Relaxed structures from a DFT study of Ni on Y's site in Y2O3 (Ia-3)

They can include metastable forms and reference structures, such as a clean host or a free molecule. Learned potentials proposed many of the starting structures, and made any amorphous part.

A periodic cell (NiO48Y31, charge -1, atomic moments summing to 2 μB), relaxed in r2SCAN:
80
Lattice="0 0 -10.6087 0 10.6087 0 10.6087 0 0" pbc="T T T"
Ni 0.002 0.019 -10.595
Y 8.01 2.25 -10.598
Y 2.626 2.971 -10.603
O 3.83 1.387 -9.564
O 6.807 3.919 -9.573
O 1.49 6.699 -9.58
O 9.147 9.254 -9.623
O 9.608 1.475 -9.24
O 1.046 3.832 -9.224
O 6.351 6.808 -9.239
O 4.253 9.127 -9.232
O 1.353 9.635 -9.167
O 6.695 1.031 -9.118
O 3.925 4.262 -9.11
O 9.232 6.361 -9.127
Y 0.012 8.021 -8.367
Y 5.317 2.651 -8.31
Y 2.971 0.007 -7.986
Y 2.299 5.322 -7.961
Y 7.617 5.308 -7.972
Y 8.358 10.6 -8.015
Y 0.005 2.631 -7.634
Y 5.3 7.97 -7.621
O 1.385 1.047 -6.78
O 9.234 4.259 -6.809
O 3.925 6.352 -6.798
O 6.69 9.57 -6.813
O 4.261 1.502 -6.682
O 6.352 3.814 -6.685
O 1.036 6.813 -6.696
O 9.576 9.117 -6.701
O 9.123 1.378 -6.354
O 6.794 6.683 -6.357
O 3.801 9.236 -6.355
O 1.502 3.93 -6.346
Y 5.301 -0.001 -5.307
Y 10.607 0 -5.307
Y 2.65 2.299 -5.29
Y 7.967 2.991 -5.307
Y 5.303 5.305 -5.306
Y 10.606 5.304 -5.309
Y 2.638 7.618 -5.307
Y 7.957 8.308 -5.321
O 6.804 1.372 -4.259
O 3.812 3.926 -4.257
O 9.103 6.675 -4.271
O 1.482 9.232 -4.264
O 1.031 1.49 -3.909
O 9.57 3.795 -3.918
O 4.253 6.796 -3.929
O 6.344 9.107 -3.933
O 3.916 1.036 -3.8
O 6.679 4.254 -3.815
O 1.372 6.347 -3.809
O 9.221 9.563 -3.832
Y 5.304 2.638 -2.992
Y 10.602 7.975 -2.982
Y 8.306 5.288 -2.654
Y 2.246 0.005 -2.594
Y 2.989 5.302 -2.642
Y 7.635 10.6 -2.627
Y 5.291 7.958 -2.305
Y 10.593 2.589 -2.248
O 9.246 0.986 -1.453
O 1.376 4.246 -1.488
O 6.679 6.344 -1.504
O 3.917 9.581 -1.495
O 6.354 1.485 -1.38
O 4.254 3.8 -1.375
O 9.56 6.776 -1.391
O 1.023 9.111 -1.391
O 1.446 1.347 -0.976
O 9.116 3.911 -1.032
O 3.8 6.69 -1.041
O 6.778 9.221 -1.049
Y 5.304 0 -0.003
Y 0 5.305 -0.003
Y 5.303 5.304 -0.003
Y 7.981 7.636 -0.011
Y 2.597 8.357 -0.016

A periodic cell (NiO48Y31, charge +1), relaxed in r2SCAN:
80
Lattice="0 0 -10.6087 0 10.6087 0 10.6087 0 0" pbc="T T T"
Y 8.002 2.239 -10.583
Y 2.636 2.977 -10.561
O 9.295 9.343 -9.775
O 3.848 1.388 -9.57
O 6.825 3.915 -9.568
O 1.492 6.732 -9.58
O 9.773 1.312 -9.345
O 6.359 6.825 -9.252
O 1.263 9.774 -9.301
O 1.039 3.849 -9.222
O 4.181 9.128 -9.239
O 6.732 1.031 -9.118
O 3.919 4.253 -9.115
O 9.236 6.426 -9.13
Y 0.027 8.003 -8.372
Y 5.332 2.661 -8.302
Y 2.976 0.05 -7.973
Y 2.307 5.333 -7.95
Y 7.623 5.324 -7.966
Y 8.369 10.581 -8.005
Y 0.05 2.638 -7.633
Y 5.283 7.964 -7.627
O 1.388 1.041 -6.762
O 9.248 4.249 -6.828
O 3.919 6.361 -6.79
O 6.692 9.566 -6.83
O 4.252 1.495 -6.691
O 6.36 3.822 -6.691
O 1.041 6.826 -6.696
O 9.577 9.115 -6.735
O 9.127 1.372 -6.428
O 1.495 3.92 -6.357
O 6.786 6.688 -6.364
O 3.783 9.249 -6.362
Y -0.001 -0.001 -5.307
Y 5.304 0 -5.307
Y 2.66 2.308 -5.277
Y 7.963 2.985 -5.327
Y -0.001 5.304 -5.307
Y 5.303 5.304 -5.307
Y 2.644 7.623 -5.288
Y 7.947 8.3 -5.337
O 6.824 1.359 -4.252
O 3.821 3.921 -4.25
O 9.111 6.688 -4.257
O 1.48 9.236 -4.185
O 1.03 1.493 -3.878
O 9.564 3.781 -3.918
O 4.246 6.786 -3.923
O 6.354 9.112 -3.923
O 9.219 9.567 -3.852
O 3.915 1.042 -3.784
O 6.687 4.247 -3.824
O 1.357 6.359 -3.786
Y 5.322 2.644 -2.987
Y 10.556 7.971 -2.981
Y 8.299 5.275 -2.664
Y 2.238 0.027 -2.608
Y 2.982 5.284 -2.647
Y 7.63 10.557 -2.641
Y 5.274 7.948 -2.311
Y 10.579 2.606 -2.242
O 1.371 4.182 -1.483
O 6.687 6.354 -1.499
O 3.875 9.577 -1.496
O 6.426 1.481 -1.375
O 4.248 3.784 -1.362
O 9.566 6.759 -1.392
O 9.342 0.837 -1.314
O 0.836 9.296 -1.268
O 9.114 3.876 -1.034
O 3.78 6.693 -1.045
O 6.759 9.219 -1.044
O 1.309 1.265 -0.837
Y 7.97 7.63 -0.054
Y 5.303 -0.001 -0.003
Ni 10.605 0.001 -0.001
Y 5.303 5.304 -0.002
Y 10.607 5.304 -0.002
Y 2.604 8.369 -0.031

A periodic cell (NiO48Y31, charge +1, atomic moments summing to 1.9 μB), relaxed in r2SCAN:
80
Lattice="0 0 -10.6087 0 10.6087 0 10.6087 0 0" pbc="T T T"
Y 2.643 2.986 -10.578
O 9.232 9.297 -9.724
O 3.835 1.383 -9.573
O 6.824 3.911 -9.576
O 1.493 6.722 -9.582
O 9.787 1.291 -9.37
O 1.036 3.836 -9.225
O 6.351 6.814 -9.245
O 4.214 9.121 -9.236
O 1.307 9.706 -9.231
O 6.738 1.032 -9.124
O 3.921 4.259 -9.112
O 9.234 6.399 -9.129
Y 0.025 7.993 -8.357
Y 5.33 2.657 -8.308
Y 2.983 0.032 -7.97
Y 2.304 5.33 -7.953
Y 7.621 5.316 -7.968
Y 8.353 10.56 -8.006
Y 0.052 2.636 -7.629
Y 5.288 7.957 -7.62
O 1.389 1.038 -6.769
O 9.249 4.246 -6.829
O 3.915 6.357 -6.788
O 6.692 9.566 -6.827
O 4.261 1.496 -6.689
O 6.357 3.815 -6.693
O 1.039 6.823 -6.693
O 9.578 9.111 -6.723
O 9.125 1.37 -6.439
O 1.491 3.916 -6.36
O 6.791 6.684 -6.357
O 3.786 9.243 -6.352
Y 10.607 0 -5.307
Y 2.66 2.306 -5.285
Y 7.965 2.983 -5.328
Y 5.302 5.303 -5.308
Y 10.607 5.305 -5.308
Y 2.642 7.624 -5.282
Y 7.947 8.302 -5.33
Y 5.302 10.607 -5.307
O 6.818 1.363 -4.262
O 3.813 3.924 -4.256
O 9.114 6.692 -4.252
O 1.48 9.238 -4.176
O 1.03 1.496 -3.891
O 9.569 3.787 -3.922
O 4.251 6.793 -3.921
O 6.346 9.11 -3.924
O 3.914 1.042 -3.786
O 6.691 4.253 -3.827
O 1.356 6.36 -3.786
O 9.217 9.568 -3.845
Y 5.32 2.652 -2.994
Y 10.556 7.972 -2.984
Y 8.301 5.276 -2.66
Y 2.254 0.046 -2.608
Y 2.986 5.295 -2.645
Y 7.623 10.576 -2.644
Y 10.58 2.615 -2.257
Y 5.275 7.952 -2.305
O 1.373 4.208 -1.486
O 6.686 6.351 -1.502
O 3.868 9.577 -1.489
O 9.299 0.902 -1.383
O 6.392 1.486 -1.378
O 4.253 3.793 -1.369
O 9.569 6.774 -1.389
O 0.819 9.318 -1.242
O 9.114 3.887 -1.03
O 3.783 6.698 -1.036
O 6.771 9.224 -1.041
O 1.375 1.31 -0.889
Ni 0 0.001 -0.001
Y 5.304 -0.001 -0.002
Y 7.993 2.241 -0.001
Y -0.001 5.305 -0.004
Y 5.304 5.304 -0.004
Y 7.963 7.623 -0.034
Y 2.612 8.367 -0.006

A periodic cell (NiO48Y31, charge +3), relaxed in r2SCAN:
80
Lattice="0 0 -10.6087 0 10.6087 0 10.6087 0 0" pbc="T T T"
Ni 10.41 0.2 -10.605
Y 7.94 2.297 -10.597
Y 2.628 2.998 -10.56
Y 2.87 8.164 -10.587
O 9.21 9.452 -9.757
O 1.168 9.725 -9.796
O 3.827 1.388 -9.576
O 6.824 3.925 -9.561
O 1.507 6.751 -9.557
O 9.712 1.404 -9.364
O 6.338 6.826 -9.26
O 1.034 3.865 -9.225
O 4.208 9.121 -9.192
O 6.706 1.054 -9.119
O 3.918 4.27 -9.133
O 9.227 6.455 -9.126
Y 10.589 7.947 -8.365
Y 5.325 2.686 -8.306
Y 8.321 0.002 -7.973
Y 7.62 5.327 -7.96
Y 3.097 0.084 -7.911
Y 2.316 5.324 -7.942
Y 0.052 2.649 -7.637
Y 5.309 7.94 -7.59
O 9.252 4.243 -6.853
O 1.394 0.955 -6.838
O 3.91 6.367 -6.775
O 6.696 9.574 -6.814
O 4.269 1.481 -6.687
O 6.361 3.822 -6.698
O 1.026 6.838 -6.706
O 9.595 9.124 -6.747
O 9.159 1.369 -6.404
O 1.496 3.886 -6.367
O 6.798 6.687 -6.354
O 3.791 9.253 -6.325
Y 2.66 2.304 -5.282
Y 7.964 2.982 -5.334
Y 0.002 5.273 -5.34
Y 5.307 5.293 -5.312
Y 2.651 7.62 -5.269
Y 7.958 8.305 -5.35
Y 0.01 10.603 -5.289
Y 5.325 10.596 -5.28
O 6.827 1.353 -4.257
O 3.821 3.894 -4.273
O 9.132 6.683 -4.281
O 1.501 9.224 -4.01
O 1.053 1.492 -3.884
O 9.562 3.788 -3.939
O 4.244 6.769 -3.929
O 6.372 9.104 -3.933
O 3.906 1.023 -3.76
O 6.689 4.249 -3.823
O 1.357 6.319 -3.82
O 9.239 9.551 -3.828
Y 10.524 7.861 -3.066
Y 5.332 2.647 -2.997
Y 2.992 5.245 -2.678
Y 8.29 5.274 -2.674
Y 7.617 10.557 -2.652
Y 2.312 0.082 -2.583
Y 5.31 7.93 -2.354
Y 10.567 2.651 -2.275
O 1.362 4.208 -1.494
O 6.715 6.364 -1.506
O 3.859 9.52 -1.471
O 6.399 1.482 -1.382
O 4.243 3.757 -1.376
O 9.596 6.815 -1.391
O 9.276 0.88 -1.313
O 3.853 6.623 -1.072
O 6.744 9.226 -1.059
O 9.105 3.908 -1.045
O 1.201 1.316 -0.838
O 0.901 9.336 -0.616
Y 7.942 7.654 -0.056
Y 5.316 0.021 -0.01
Y 5.347 5.26 -0.026
Y 10.607 5.306 -0.013

A periodic cell (NiO48Y31, charge +3, atomic moments summing to 1.7 μB), relaxed in r2SCAN:
80
Lattice="0 0 -10.6087 0 10.6087 0 10.6087 0 0" pbc="T T T"
Y 8.003 2.241 -10.582
Y 2.634 2.973 -10.558
O 9.309 9.362 -9.799
O 3.843 1.388 -9.572
O 6.828 3.91 -9.569
O 1.495 6.734 -9.58
O 9.795 1.299 -9.365
O 6.359 6.825 -9.253
O 1.247 9.797 -9.31
O 1.038 3.844 -9.222
O 4.175 9.123 -9.241
O 6.734 1.03 -9.116
O 3.919 4.253 -9.118
O 9.238 6.435 -9.124
Y 0.033 8.007 -8.37
Y 5.329 2.655 -8.303
Y 2.972 0.052 -7.976
Y 2.309 5.332 -7.955
Y 7.631 5.327 -7.97
Y 8.366 10.575 -8.006
Y 0.054 2.633 -7.636
Y 5.278 7.965 -7.635
O 1.389 1.039 -6.765
O 9.249 4.248 -6.83
O 3.919 6.36 -6.79
O 6.696 9.564 -6.835
O 4.252 1.495 -6.69
O 6.36 3.819 -6.692
O 1.042 6.831 -6.7
O 9.576 9.112 -6.737
O 9.122 1.37 -6.438
O 1.493 3.92 -6.359
O 6.788 6.687 -6.364
O 3.781 9.25 -6.362
Y 5.302 -0.001 -5.307
Y 10.607 -0.001 -5.307
Y 2.654 2.31 -5.28
Y 7.966 2.975 -5.33
Y 5.303 5.303 -5.308
Y 10.607 5.305 -5.307
Y 2.641 7.633 -5.283
Y 7.954 8.297 -5.334
O 6.824 1.356 -4.252
O 9.114 6.688 -4.254
O 3.817 3.921 -4.249
O 1.484 9.238 -4.176
O 1.03 1.495 -3.877
O 9.565 3.777 -3.914
O 4.248 6.789 -3.923
O 6.354 9.113 -3.924
O 3.909 1.044 -3.778
O 6.687 4.248 -3.824
O 1.357 6.36 -3.784
O 9.217 9.569 -3.848
Y 5.328 2.643 -2.979
Y 10.554 7.974 -2.975
Y 8.297 5.276 -2.658
Y 2.238 0.031 -2.606
Y 2.975 5.282 -2.643
Y 7.634 10.557 -2.637
Y 5.277 7.953 -2.311
Y 10.575 2.602 -2.245
O 1.369 4.174 -1.489
O 6.688 6.356 -1.497
O 3.872 9.578 -1.499
O 6.43 1.485 -1.373
O 4.247 3.782 -1.361
O 9.567 6.764 -1.392
O 9.36 0.813 -1.302
O 0.812 9.309 -1.25
O 9.112 3.874 -1.033
O 3.776 6.699 -1.045
O 6.764 9.22 -1.043
O 1.298 1.247 -0.814
Y 7.973 7.635 -0.055
Ni 0 0 -0.002
Y 5.303 -0.001 -0.003
Y 5.303 5.304 -0.004
Y 10.607 5.305 -0.003
Y 2.6 8.369 -0.033

A periodic cell (NiO48Y31, charge -3), relaxed in r2SCAN:
80
Lattice="0 0 -10.6087 0 10.6087 0 10.6087 0 0" pbc="T T T"
O 3.86 1.396 -9.575
O 6.796 3.916 -9.598
O 1.484 6.695 -9.578
O 8.848 9.062 -9.378
Ni 0.238 0.317 -9.287
O 9.484 1.604 -9.263
O 1.043 3.857 -9.228
O 6.318 6.765 -9.244
O 4.281 9.136 -9.23
O 6.683 1.047 -9.137
O 3.936 4.274 -9.106
O 9.22 6.289 -9.14
O 1.419 9.501 -9.078
Y 5.321 2.646 -8.33
Y 10.54 8.019 -8.343
Y 8.329 0.01 -7.997
Y 2.954 0.058 -7.999
Y 2.287 5.319 -7.985
Y 7.618 5.276 -7.986
Y 0.069 2.565 -7.649
Y 5.31 7.977 -7.635
O 9.226 4.241 -6.817
O 3.929 6.348 -6.818
O 6.674 9.57 -6.796
O 1.456 1.038 -6.661
O 4.277 1.521 -6.69
O 6.354 3.804 -6.689
O 1.021 6.796 -6.719
O 9.551 9.063 -6.622
O 1.517 3.929 -6.357
O 6.791 6.668 -6.368
O 3.803 9.229 -6.374
O 9.133 1.388 -6.323
Y 2.643 2.296 -5.272
Y 7.983 2.988 -5.301
Y 5.301 5.299 -5.319
Y 10.598 5.29 -5.347
Y 2.629 7.611 -5.348
Y 7.943 8.293 -5.312
Y 5.284 10.604 -5.333
Y 10.598 10.594 -5.313
O 1.464 9.206 -4.355
O 6.763 1.379 -4.299
O 3.812 3.943 -4.256
O 9.088 6.647 -4.299
O 1.009 1.474 -3.956
O 6.309 9.098 -3.957
O 9.588 3.822 -3.939
O 1.379 6.317 -3.869
O 4.254 6.804 -3.949
O 3.917 1.02 -3.835
O 6.677 4.25 -3.821
O 9.204 9.534 -3.81
Y 5.273 2.632 -3.003
Y 0.008 7.945 -3.02
Y 7.606 0.008 -2.674
Y 8.315 5.287 -2.661
Y 2.986 5.325 -2.643
Y 2.276 10.566 -2.627
Y 0.034 2.601 -2.294
Y 5.295 7.962 -2.314
O 9.07 1.255 -1.751
O 1.249 8.883 -1.562
O 1.385 4.332 -1.482
O 6.655 6.317 -1.535
O 3.975 9.582 -1.502
O 6.274 1.471 -1.401
O 4.255 3.821 -1.39
O 9.544 6.8 -1.409
O 1.712 1.512 -1.276
O 6.798 9.211 -1.076
O 9.121 3.974 -1.034
O 3.822 6.688 -1.041
Y 7.997 2.278 -0.08
Y 2.612 2.957 0
Y 0.003 5.32 -0.013
Y 5.291 5.286 -0.016
Y 7.941 7.595 -0.013
Y 2.611 8.327 -0.02
Y 5.318 10.599 -0.004

A periodic cell (NiO48Y31, charge -2, atomic moments summing to 1 μB), relaxed in r2SCAN:
80
Lattice="0 0 -10.6087 0 10.6087 0 10.6087 0 0" pbc="T T T"
Y 2.621 2.964 -10.607
Ni 0.335 0.375 -9.674
O 3.855 1.39 -9.569
O 6.801 3.906 -9.592
O 1.484 6.702 -9.571
O 8.924 9.112 -9.415
O 9.546 1.545 -9.249
O 1.033 3.851 -9.225
O 6.323 6.773 -9.241
O 4.277 9.134 -9.226
O 6.695 1.044 -9.134
O 3.931 4.269 -9.104
O 9.226 6.301 -9.131
O 1.394 9.552 -9.096
Y 10.555 7.992 -8.351
Y 5.321 2.647 -8.323
Y 2.994 0.034 -7.982
Y 2.292 5.318 -7.977
Y 7.609 5.287 -7.984
Y 8.299 10.597 -7.989
Y 0.032 2.632 -7.626
Y 5.306 7.962 -7.628
O 1.398 1.032 -6.756
O 9.223 4.249 -6.812
O 3.919 6.347 -6.809
O 6.673 9.574 -6.804
O 4.265 1.502 -6.69
O 6.349 3.804 -6.688
O 1.017 6.8 -6.713
O 9.574 9.11 -6.659
O 9.124 1.389 -6.352
O 1.498 3.924 -6.356
O 6.788 6.674 -6.363
O 3.802 9.225 -6.364
Y 2.636 2.288 -5.291
Y 7.968 2.986 -5.297
Y 5.294 5.297 -5.314
Y 10.596 5.298 -5.323
Y 2.625 7.61 -5.327
Y 7.954 8.297 -5.319
Y 5.285 10.596 -5.311
Y 10.594 10.605 -5.298
O 6.768 1.373 -4.292
O 3.8 3.925 -4.266
O 9.087 6.657 -4.291
O 1.462 9.218 -4.334
O 1.02 1.481 -3.951
O 6.324 9.09 -3.955
O 9.577 3.814 -3.932
O 4.249 6.796 -3.938
O 3.907 1.018 -3.828
O 6.672 4.248 -3.818
O 1.373 6.322 -3.85
O 9.207 9.541 -3.819
Y 5.275 2.629 -3.001
Y 0.001 7.954 -3.001
Y 7.619 0.004 -2.663
Y 8.306 5.286 -2.654
Y 2.984 5.312 -2.645
Y 2.264 10.571 -2.61
Y 0.023 2.6 -2.286
Y 5.297 7.956 -2.314
O 9.113 1.201 -1.688
O 1.382 4.304 -1.481
O 6.662 6.323 -1.524
O 1.211 8.919 -1.515
O 3.969 9.582 -1.499
O 6.296 1.482 -1.39
O 4.253 3.811 -1.387
O 9.541 6.8 -1.401
O 1.636 1.455 -1.18
O 6.797 9.216 -1.071
O 9.123 3.959 -1.023
O 3.818 6.683 -1.036
Y 8.001 2.264 -0.068
Y 0.002 5.321 -0.02
Y 5.3 5.285 -0.015
Y 7.949 7.616 -0.008
Y 2.623 8.32 -0.024
Y 5.316 10.603 -0.011

A periodic cell (NiO48Y31, atomic moments summing to 1 μB), relaxed in r2SCAN:
80
Lattice="0 0 -10.6087 0 10.6087 0 10.6087 0 0" pbc="T T T"
Ni 10.603 0.007 -10.603
Y 7.994 2.262 -10.56
Y 2.622 2.967 -10.569
O 9.273 9.361 -9.748
O 3.833 1.389 -9.57
O 6.806 3.928 -9.559
O 1.49 6.724 -9.579
O 6.361 6.827 -9.252
O 1.279 9.753 -9.303
O 9.586 1.509 -9.204
O 1.042 3.848 -9.22
O 4.2 9.134 -9.235
O 6.687 1.032 -9.108
O 3.914 4.256 -9.12
O 9.235 6.421 -9.13
Y 0.024 8.029 -8.386
Y 5.313 2.66 -8.299
Y 2.964 0.04 -7.988
Y 8.363 0.019 -8.001
Y 2.3 5.329 -7.953
Y 7.619 5.325 -7.964
Y 0.012 2.65 -7.618
Y 5.292 7.975 -7.629
O 1.379 1.046 -6.771
O 9.234 4.265 -6.807
O 3.927 6.358 -6.802
O 6.689 9.572 -6.819
O 4.246 1.496 -6.688
O 6.354 3.82 -6.685
O 1.038 6.829 -6.705
O 9.574 9.127 -6.74
O 9.121 1.378 -6.356
O 6.786 6.69 -6.363
O 3.79 9.246 -6.369
O 1.507 3.938 -6.338
Y 5.303 -0.001 -5.306
Y 10.607 0 -5.306
Y 2.651 2.301 -5.278
Y 7.96 2.99 -5.307
Y 5.303 5.304 -5.307
Y 10.607 5.304 -5.308
Y 2.646 7.618 -5.308
Y 7.955 8.306 -5.335
O 9.097 6.669 -4.276
O 1.484 9.231 -4.263
O 6.816 1.362 -4.245
O 3.82 3.918 -4.25
O 1.032 1.481 -3.872
O 9.568 3.778 -3.91
O 4.252 6.788 -3.929
O 6.36 9.112 -3.925
O 3.917 1.036 -3.794
O 6.679 4.251 -3.813
O 1.372 6.34 -3.809
O 9.226 9.562 -3.841
Y 5.315 2.633 -2.984
Y 10.597 7.957 -2.998
Y 8.306 5.278 -2.66
Y 2.986 5.284 -2.649
Y 2.241 10.585 -2.611
Y 7.642 10.57 -2.626
Y 5.293 7.949 -2.314
Y 10.581 2.58 -2.228
O 1.371 4.187 -1.484
O 6.693 6.353 -1.494
O 3.921 9.579 -1.505
O 6.407 1.475 -1.377
O 4.244 3.781 -1.361
O 9.562 6.761 -1.395
O 1.033 9.086 -1.418
O 9.325 0.856 -1.308
O 3.802 6.68 -1.054
O 9.116 3.884 -1.033
O 6.774 9.22 -1.045
O 1.33 1.249 -0.864
Y 2.612 8.346 -0.054
Y 5.304 -0.001 -0.002
Y 5.304 5.304 -0.003
Y 10.608 5.305 -0.003
Y 7.984 7.641 -0.044

A periodic cell (NiO48Y31, atomic moments summing to 2.9 μB), relaxed in r2SCAN:
80
Lattice="0 0 -10.6087 0 10.6087 0 10.6087 0 0" pbc="T T T"
Y 7.998 2.259 -10.567
Y 2.632 2.978 -10.576
O 9.235 9.323 -9.722
O 3.828 1.385 -9.574
O 6.809 3.924 -9.568
O 1.492 6.717 -9.583
O 9.638 1.449 -9.251
O 1.042 3.841 -9.223
O 6.357 6.82 -9.248
O 4.219 9.128 -9.237
O 1.32 9.697 -9.234
O 6.697 1.028 -9.112
O 3.918 4.26 -9.114
O 9.233 6.404 -9.129
Y 0.027 8.012 -8.367
Y 5.317 2.656 -8.305
Y 2.978 0.032 -7.978
Y 8.358 0.007 -8.002
Y 2.298 5.325 -7.955
Y 7.619 5.318 -7.966
Y 0.014 2.639 -7.629
Y 5.291 7.969 -7.626
O 1.382 1.043 -6.775
O 9.237 4.261 -6.812
O 3.922 6.355 -6.797
O 6.692 9.571 -6.822
O 4.256 1.501 -6.685
O 6.352 3.818 -6.689
O 1.034 6.827 -6.701
O 9.575 9.122 -6.734
O 9.121 1.375 -6.367
O 6.79 6.689 -6.361
O 3.794 9.242 -6.36
O 1.502 3.931 -6.345
Y 5.303 0.001 -5.308
Y 10.607 -0.001 -5.308
Y 2.649 2.301 -5.283
Y 7.96 2.991 -5.315
Y -0.001 5.303 -5.307
Y 5.303 5.304 -5.307
Y 2.645 7.618 -5.3
Y 7.956 8.307 -5.328
O 6.813 1.366 -4.253
O 3.817 3.92 -4.254
O 9.104 6.676 -4.271
O 1.485 9.233 -4.248
O 1.03 1.484 -3.88
O 9.571 3.781 -3.912
O 4.254 6.791 -3.925
O 6.349 9.11 -3.929
O 3.915 1.036 -3.792
O 6.684 4.252 -3.816
O 1.369 6.347 -3.803
O 9.224 9.566 -3.839
Y 5.313 2.639 -2.988
Y 10.592 7.968 -2.985
Y 8.307 5.285 -2.659
Y 2.987 5.289 -2.648
Y 2.248 10.601 -2.61
Y 7.629 10.575 -2.635
Y 5.291 7.952 -2.309
Y 10.581 2.597 -2.245
O 1.373 4.205 -1.485
O 6.688 6.347 -1.498
O 3.911 9.58 -1.501
O 9.286 0.912 -1.378
O 6.39 1.483 -1.376
O 4.249 3.788 -1.366
O 9.565 6.767 -1.391
O 0.976 9.151 -1.366
O 9.113 3.89 -1.031
O 3.798 6.685 -1.047
O 6.778 9.224 -1.039
O 1.37 1.285 -0.889
Y 5.302 0.001 -0.004
Ni 10.607 0.003 0.001
Y 5.302 5.304 -0.002
Y 10.607 5.304 -0.003
Y 7.976 7.63 -0.039
Y 2.61 8.348 -0.044

A periodic cell (NiO48Y31, charge +2, atomic moments summing to 0.9 μB), relaxed in r2SCAN:
80
Lattice="0 0 -10.6087 0 10.6087 0 10.6087 0 0" pbc="T T T"
Y 8.001 2.242 -10.581
Y 2.633 2.981 -10.562
O 9.301 9.359 -9.798
O 3.84 1.392 -9.572
O 6.826 3.913 -9.573
O 1.489 6.738 -9.581
O 9.789 1.308 -9.36
O 6.355 6.829 -9.253
O 1.246 9.801 -9.309
O 1.036 3.85 -9.222
O 4.173 9.128 -9.241
O 6.732 1.032 -9.118
O 3.913 4.255 -9.116
O 9.235 6.436 -9.125
Y 0.027 8.01 -8.372
Y 5.33 2.662 -8.304
Y 2.973 0.053 -7.974
Y 2.304 5.338 -7.951
Y 7.623 5.328 -7.969
Y 8.366 10.577 -8.01
Y 0.046 2.638 -7.636
Y 5.279 7.967 -7.63
O 1.385 1.042 -6.766
O 9.246 4.252 -6.831
O 3.915 6.363 -6.791
O 6.692 9.572 -6.833
O 4.248 1.498 -6.693
O 6.355 3.821 -6.692
O 1.036 6.835 -6.7
O 9.574 9.117 -6.738
O 9.119 1.373 -6.438
O 1.49 3.921 -6.36
O 6.786 6.691 -6.363
O 3.779 9.253 -6.361
Y 5.3 0.002 -5.307
Y 10.602 0.005 -5.309
Y 2.655 2.312 -5.278
Y 7.962 2.985 -5.329
Y 5.3 5.308 -5.308
Y 10.603 5.308 -5.309
Y 2.639 7.631 -5.284
Y 7.945 8.303 -5.338
O 6.821 1.363 -4.254
O 3.814 3.924 -4.251
O 9.11 6.694 -4.254
O 1.479 9.243 -4.176
O 1.027 1.497 -3.877
O 9.566 3.781 -3.914
O 4.246 6.793 -3.923
O 6.353 9.117 -3.921
O 3.907 1.044 -3.78
O 6.685 4.253 -3.823
O 1.353 6.362 -3.785
O 9.214 9.573 -3.85
Y 5.322 2.648 -2.984
Y 10.552 7.975 -2.98
Y 8.296 5.277 -2.663
Y 2.237 0.036 -2.607
Y 2.977 5.289 -2.645
Y 7.627 10.562 -2.64
Y 5.27 7.953 -2.312
Y 10.572 2.606 -2.243
O 1.366 4.179 -1.488
O 6.687 6.36 -1.497
O 3.869 9.583 -1.495
O 6.427 1.488 -1.374
O 4.245 3.786 -1.362
O 9.565 6.767 -1.391
O 9.354 0.816 -1.308
O 0.809 9.309 -1.253
O 9.111 3.877 -1.032
O 3.776 6.702 -1.04
O 6.759 9.223 -1.042
O 1.299 1.253 -0.815
Y 7.968 7.636 -0.051
Y 5.301 0.005 -0.003
Ni 10.605 0.001 -0.004
Y 5.3 5.307 -0.002
Y 10.604 5.308 -0.003
Y 2.6 8.373 -0.033

A periodic cell (NiO48Y31, charge +2, atomic moments summing to 2.7 μB), relaxed in r2SCAN:
80
Lattice="0 0 -10.6087 0 10.6087 0 10.6087 0 0" pbc="T T T"
Y 7.994 2.275 -10.601
Y 2.639 3.008 -10.552
O 9.397 9.395 -9.854
O 3.804 1.376 -9.589
O 6.817 3.918 -9.577
O 1.499 6.693 -9.57
O 9.764 1.31 -9.384
O 6.358 6.823 -9.254
O 1.039 3.849 -9.223
O 4.205 9.123 -9.235
O 6.733 1.036 -9.13
O 3.916 4.245 -9.122
O 9.225 6.435 -9.131
O 1.364 9.598 -9.114
Y 5.329 2.66 -8.309
Y 0.052 7.928 -8.297
Y 7.618 5.323 -7.967
Y 8.357 10.604 -7.989
Y 2.994 0.037 -7.932
Y 2.324 5.314 -7.939
Y 0.048 2.638 -7.643
Y 5.292 7.958 -7.619
O 1.389 1.041 -6.758
O 9.246 4.255 -6.837
O 3.92 6.36 -6.783
O 9.57 9.117 -6.755
O 6.698 9.577 -6.834
O 4.264 1.509 -6.688
O 6.348 3.817 -6.702
O 1.049 6.81 -6.677
O 9.123 1.374 -6.435
O 1.486 3.912 -6.353
O 6.791 6.685 -6.363
O 3.797 9.245 -6.342
Y 5.304 0.001 -5.307
Y 2.657 2.313 -5.274
Y 7.949 2.987 -5.342
Y -0.001 5.304 -5.306
Y 5.303 5.304 -5.308
Y 2.656 7.62 -5.274
Y 7.949 8.295 -5.337
Y -0.001 10.607 -5.308
O 6.811 1.363 -4.27
O 3.816 3.924 -4.252
O 9.12 6.696 -4.262
O 1.486 9.233 -4.177
O 1.035 1.49 -3.859
O 9.556 3.797 -3.937
O 4.257 6.792 -3.912
O 6.341 9.101 -3.925
O 9.217 9.568 -3.856
O 3.908 1.031 -3.78
O 6.686 4.248 -3.83
O 1.36 6.354 -3.776
Y 5.313 2.65 -2.994
Y 10.556 7.971 -2.971
Y 8.283 5.296 -2.675
Y 7.612 10.57 -2.681
Y 2.249 0.006 -2.624
Y 2.988 5.283 -2.649
Y 10.556 2.68 -2.317
Y 5.278 7.948 -2.304
O 9.242 1.011 -1.499
O 1.381 4.174 -1.482
O 6.689 6.362 -1.492
O 3.872 9.571 -1.485
O 6.403 1.487 -1.379
O 4.249 3.786 -1.359
O 9.568 6.76 -1.391
O 0.844 9.296 -1.229
O 9.107 3.915 -1.045
O 3.788 6.69 -1.038
O 6.802 9.232 -1.024
O 1.207 1.212 -0.758
Y 7.968 7.599 -0.063
Y 5.302 0 -0.004
Y 5.303 5.305 -0.003
Y 10.606 5.304 -0.003
Y 2.614 8.333 -0.01
Ni -0.001 10.607 -0.001
